Trigonal ZrTiAlGe from first principles

This crystal was derived from ZrTiAlC (P-3m1; itself made from Ti2AlC by substitution) by replacing C by Ge.

The geometry is from PBEsol (our DFT code, 420 eV cutoff) under symmetry constraints. Values from the machine-learned potential PET-MAD-S 1.6, r2SCAN (our DFT code) and rVV10 (VASP) follow a separate relaxation.

Computing times, on virtual CPUs of a shared Intel Xeon (Granite Rapids) server
Method | k-points | One run
PBEsol (our DFT code) | 13×13×3 | 75 s on 1 CPU
rVV10 (VASP) | 13×13×3 | not given
r2SCAN (our DFT code) | 13×13×3 | 2.6 min on 1 CPU
PET-MAD-S 1.6 | n/a | under 1 s on 1 CPU
One run is the wall time to compute the 8-atom cell from scratch, at fixed geometry with those k-points, plus any analysis of its bands, orbitals and charges, which differs between methods.

A machine-learned potential finds that this structure, once disturbed, distorts and gains at least 117 meV per atom. The density of states is a broadened average over interpolated bands, and can be 20% or more from the value at the Fermi level itself.

data_ZrTiAlGe
_symmetry_space_group_name_H-M 'P-3m1'
_symmetry_Int_Tables_number 164
_cell_length_a 3.526
_cell_length_b 3.526
_cell_length_c 14.298
_cell_angle_alpha 90
_cell_angle_beta 90
_cell_angle_gamma 120
loop_
_atom_site_label
_atom_site_fract_x
_atom_site_fract_y
_atom_site_fract_z
Ge1 0 0 0
Ge2 0 0 0.5
Al1 0.6667 0.3333 0.2629
Ti1 0.3333 0.6667 0.397
Zr1 0.3333 0.6667 0.1161

At 0 K, PBEsol finds no imaginary vibration at the zone centre, though PET-MAD-S 1.6 finds it unstable, with imaginary vibration in a supercell of 32 atoms (down to 95i cm⁻¹).

Property | PBEsol | PET-MAD-S 1.6 | r2SCAN | rVV10
Formation energy (eV/atom) | −0.299 | −0.307 | −0.316 | −0.208
Volume per atom (Å³) | 19.25 | 19.72 | 19.80 | 20.19
Bulk modulus (GPa) | 99 | 95 | 97 | n/a
Density of states at E_F (states/eV per atom) | 0.57 | n/a | 0.50 | 0.60
Shear modulus (GPa) | 48 | 35 | 50 | n/a
Debye temperature from elasticity (K) | 378 | 325 | 389 | n/a

It has no band gap in PBEsol, and the states at the Fermi level are mainly Ti d and Zr d.